Tetragonal Rh3Ag2Cu2 from first principles

Rh3Ag2Cu2 was modelled from Co3Ag2Cu2 (Fmm2; itself made from Cu by substitution) by replacing Co by Ir, then replacing Ir by Rh.

The geometry is from r2SCAN (VASP, 500 eV cutoff) under symmetry constraints. Single-point runs followed with vdW-DF3-opt2 (Quantum ESPRESSO). Values from PBEsol (VASP) and the machine-learned potential SevenNet-0 follow a separate relaxation.

Computing times, on virtual CPUs of a shared Intel Xeon server
Method | k-points | One run
r2SCAN (VASP) | 13×13×13 | not given
PBEsol (VASP) | 13×13×13 | not given
vdW-DF3-opt2 (Quantum ESPRESSO) | 13×13×13 | 5.8 min on 16 CPUs
TPSS (VASP) | 13×13×13 | not given
SevenNet-0 | n/a | under 1 s on 1 CPU
One run is the wall time to compute the 7-atom cell from scratch, at fixed geometry with those k-points, plus any analysis of its bands, orbitals and charges, which differs between methods.

vdW-DF3-opt2 is a nonlocal van der Waals functional of the third generation, whose exchange and kernel were fitted together to molecular dimers. The density of states is a broadened average over interpolated bands, and can be 20% or more from the value at the Fermi level itself.

The crystal is tetragonal (I4mm). Its primitive cell in extended XYZ format, in Å:
7
Lattice="1.9311 1.9311 0 -1.9311 1.9311 0 1.9311 0 13.2944" pbc="T T T"
Rh 1.931 1.931 3.914
Rh 0 1.931 9.66
Rh 1.931 1.931 11.429
Cu 0 1.931 13.206
Cu 0 1.931 5.623
Ag 0 1.931 1.82
Ag 1.931 1.931 7.527

Method | Formation energy (eV/atom) | Volume per atom (Å³) | Bulk modulus (GPa) | Density of states at E_F (states/eV per atom)
r2SCAN | 0.132 | 14.16 | n/a | 0.92
PBEsol | 0.137 | 13.83 | n/a | 0.98
SevenNet-0 | 0.127 | 14.52 | 141 | n/a
vdW-DF3-opt2 | n/a | n/a | n/a | 1.00

It has no band gap in r2SCAN, and the states at the Fermi level are mainly Rh d.

At 0 K, SevenNet-0 finds no imaginary vibration at the zone centre. In r2SCAN it is unstable against its elements.